Trigonal FeCo3Ni from first principles

The starting structure is that of Co (Fm-3m), with 1/5 of the Co replaced by Fe and 1/5 of the Co replaced by Ni in one ordered arrangement.

How was it computed?
Structure relaxed by r2SCAN in the program VASP. Relaxed separately: PBEsol (VASP) and the machine-learned potential PET-OMat-S.

Computing times, on virtual CPUs of a shared Intel Xeon server
Method | k-points | One run
r2SCAN (VASP) | 17×17×17 | 9 min on 16 CPUs
PBEsol (VASP) | 17×17×17 | 2.9 min on 12 CPUs
r2SCAN+rVV10 (VASP) | 17×17×17 | 13 min on 12 CPUs
PET-OMat-S | n/a | under 1 s on 1 CPU
One run is the wall time to compute the 5-atom cell from scratch, at fixed geometry with those k-points, plus any analysis of its bands, orbitals and charges, which differs between methods.

r2SCAN tends to overstate a metal's moments. Bulk FeCo3Ni was computed with parallel spins. At its relaxed geometry under PBEsol, one antiparallel start ends about 105 meV per magnetic atom higher, and no other order was tried. That test may not hold for r2SCAN, which finds much larger moments.

Where are the atoms?
data_FeCo3Ni
_symmetry_space_group_name_H-M 'R3m'
_symmetry_Int_Tables_number 160
_cell_length_a 2.49
_cell_length_b 2.49
_cell_length_c 30.669
_cell_angle_alpha 90
_cell_angle_beta 90
_cell_angle_gamma 120
loop_
_atom_site_label
_atom_site_fract_x
_atom_site_fract_y
_atom_site_fract_z
Fe1 0 0 0.8008
Co1 0 0 0.9995
Co2 0 0 0.6006
Co3 0 0 0.3986
Ni1 0 0 0.2006

What is known of its stability?
At 0 K, PET-OMat-S finds no imaginary vibration in a supercell of 80 atoms.

What does the calculation predict?
Property | r2SCAN | PBEsol | PET-OMat-S
Formation energy (eV/atom) | −0.006 | 0.029 | 0.015
Spin moment per atom (μB) | 1.80 | 1.56 | n/a
Volume per atom (Å³) | 10.98 | 10.52 | 11.00
Bulk modulus (GPa) | n/a | n/a | 171

It has no band gap in r2SCAN, and the states at the Fermi level are mainly Co d and Ni d. PBEsol in the program Quantum ESPRESSO has no result, as it failed a test of convergence.